Monoclinic Au6In2Bi3Sb from first principles

This crystal was derived from Au3InBi2 (Cmcm) by replacing 25% of the Bi by Sb in an ordered pattern.

How was it computed?
r2SCAN: meta-GGA DFT (VASP), gave the structure
PBEsol: plane-wave DFT (VASP), relaxed for itself
PET-OMat-S: machine-learned potential, relaxed for itself

Computing times, on virtual CPUs of a shared Intel Xeon server
Method | k-points | One run
r2SCAN (VASP) | 5×5×6 | 4 min on 8 CPUs
PBEsol (VASP) | 5×5×6 | 6.6 min on 2 CPUs
HSE06 (VASP) | 6×6×6 | 2.5 h on 16 CPUs
PET-OMat-S | n/a | under 1 s on 1 CPU
One run is the wall time to compute the 12-atom cell from scratch, at fixed geometry with those k-points, plus any analysis of its bands, orbitals and charges, which differs between methods. HSE06 (VASP) takes its exact exchange from every second k-point along each axis.

The density of states is a broadened average over interpolated bands, and can be 20% or more from the value at the Fermi level itself. The k-mesh alone can make changes of about 3% in the density of states, so its trend here is hardly resolved.

Where are the atoms?
The crystal is monoclinic (Pm). Its primitive cell in fractional coordinates:
a, b, c = 7.799, 7.789, 5.583 Å; α, β, γ = 90°, 90°, 59.42°
In 0.6749 0.326 0.25
In 0.3234 0.6633 0.75
Au 0.0127 0.001 0.0013
Au 0.0127 0.001 0.4987
Au 0.3473 0.3329 0.0014
Au 0.6396 0.6667 0.0011
Au 0.6396 0.6667 0.4989
Au 0.3473 0.3329 0.4986
Sb 0.3354 0.0023 0.25
Bi 0.6788 0.9931 0.75
Bi 0.9917 0.348 0.75
Bi 0.9963 0.6658 0.25

What does the calculation predict?
Formation energy (eV/atom): r2SCAN gives −0.110, PBEsol gives −0.122, PET-OMat-S gives −0.116
Volume per atom (Å³): r2SCAN gives 24.33, PBEsol gives 23.70, PET-OMat-S gives 24.98
Bulk modulus (GPa): PET-OMat-S gives 70
Density of states within 0.4 eV of E_F (states/eV per atom): r2SCAN gives 0.35, PBEsol gives 0.36

It has no band gap in r2SCAN. It has none in HSE06 either.

What is known of its stability?
At 0 K, PET-OMat-S finds no imaginary vibration in a supercell of 24 atoms.